Crystal record: Ba4Ag2N (P21/m)

The starting structure is a calculated one from the Alexandria database (agm003448263).

Structure relaxed by r2SCAN in our DFT code. Also run on that structure: the hybrid HSE06 (our DFT code). Relaxed separately: PBEsol (our DFT code) and the machine-learned potential PET-OMAD-S.

Computing times, on virtual CPUs of a shared AMD EPYC server
Method | k-points | One run
r2SCAN (our DFT code) | 5×5×4 | 1.7 min on 2 CPUs
r2SCAN (VASP) | 5×5×4 | not given
PBEsol (our DFT code) | 5×5×4 | 2.2 min on 1 CPU
MS-PBEl (VASP) | 5×5×4 | not given
r2SCAN+SOC (our DFT code) | 5×5×4 | 1.7 min on 8 CPUs
HSE06 (our DFT code) | 5×5×4 | 76 s on 16 CPUs
PET-OMAD-S | n/a | under 1 s on 1 CPU
One run is the wall time to compute the 14-atom cell from scratch, at fixed geometry with those k-points, plus any analysis of its bands, orbitals and charges, which differs between methods.

HSE06 tends to make a metal's bands too wide and its moments too large, so a GGA is often nearer to measurement. The density of states is a broadened average over interpolated bands, and can be 20% or more from the value at the Fermi level itself.

The crystal is monoclinic (P21/m). Its primitive cell in POSCAR format:
Ba4Ag2N
1.0
7.8776 0 0.0044
0 7.9092 0
-2.8326 0 9.0026
N Ag Ba
2 4 8
Direct
0.2601 0.25 0.1934
0.7399 0.75 0.8066
0.7189 0.25 0.056
0.2811 0.75 0.944
0.7498 0.25 0.5603
0.2502 0.75 0.4397
0.0744 0.25 0.3659
0.9256 0.75 0.6341
0.088 0.25 0.9263
0.912 0.75 0.0737
0.4721 0.013 0.2493
0.5279 0.987 0.7507
0.5279 0.513 0.7507
0.4721 0.487 0.2493

Property | Method and value
Formation energy (eV/atom) | r2SCAN gives −0.337, PBEsol gives −0.284, PET-OMAD-S gives −0.236
Volume per atom (Å³) | r2SCAN gives 40.07, PBEsol gives 37.15, PET-OMAD-S gives 37.87
Bulk modulus (GPa) | PBEsol gives 15
Density of states within 0.4 eV of E_F (states/eV per atom) | r2SCAN gives 0.66, HSE06 gives 0.56, PBEsol gives 0.67
Shear modulus (GPa) | PBEsol gives 6
Debye temperature from elasticity (K) | PBEsol gives 109
Highest phonon at Γ (cm⁻¹) | PBEsol gives 356, PET-OMAD-S gives 361

It has no band gap in r2SCAN. It has none in HSE06 either.

At 0 K, PBEsol finds a vibration that is very soft or unstable.